Computed properties of In2ScLaO6 (P-6m2)

In2ScLaO6 was derived from Y2ScAlO6 (P-6m2; itself made from YAlO3 by substitution) by replacing Y by In, then replacing Al by La.

How was it computed?
PBEsol: plane-wave DFT (our DFT code), gave the structure
HSE06: hybrid DFT (VASP), at the PBEsol geometry
MACE-MPA-0: machine-learned potential, relaxed for itself

Computing times, on virtual CPUs of a shared Intel Xeon (Granite Rapids) server
Method | k-points | One run
PBEsol (our DFT code) | 9×9×2 | 52 s on 1 CPU
r2SCAN (our DFT code) | 9×9×2 | 45 s on 1 CPU
HSE06 (VASP) | 5×5×1 | not given
MACE-MPA-0 | n/a | under 1 s on 1 CPU
One run is the wall time to compute the 10-atom cell from scratch, at fixed geometry with those k-points, plus any analysis of its bands, orbitals and charges, which differs between methods.

A machine-learned potential finds that this structure, once disturbed, distorts and gains at least 155 meV per atom. The HSE06 k-mesh misses a band edge, which was reached by a step of 0.30 eV along the PBEsol bands.

Where are the atoms?
The crystal is hexagonal (P-6m2). Its primitive cell in POSCAR format:
In2ScLaO6
1.0
3.6267 0 0
-1.8133 3.1408 0
0 0 12.7936
O La Sc In
6 1 1 2
Direct
0.3333 0.6667 0.6916
0 0 0.1612
0 0 0.8388
0.3333 0.6667 0.3084
0.6667 0.3333 0.5
0.6667 0.3333 0
0.3333 0.6667 0.5
0 0 0
0.6667 0.3333 0.7674
0.6667 0.3333 0.2326

La has 5 O at 2.09 to 2.45 Å; Sc has 5 O at 2.06 to 2.09 Å; In has 6 O at 2.28 to 2.31 Å.

What is known of its stability?
At 0 K, PBEsol finds it unstable, with imaginary vibration at the zone centre (down to 257i cm⁻¹).

What does the calculation predict?
Band gap (eV): PBEsol gives 1.08, HSE06 gives 2.56
Formation energy (eV/atom): PBEsol gives −2.302, MACE-MPA-0 gives −2.440
Volume per atom (Å³): PBEsol gives 14.57, MACE-MPA-0 gives 15.09
Bulk modulus (GPa): PBEsol gives 132, MACE-MPA-0 gives 122
Harmonic-mean electron mass (m_e): PBEsol gives 0.256
Harmonic-mean hole mass (m_e): PBEsol gives 0.90

In PBEsol the gap is indirect; the valence edge is mainly O p.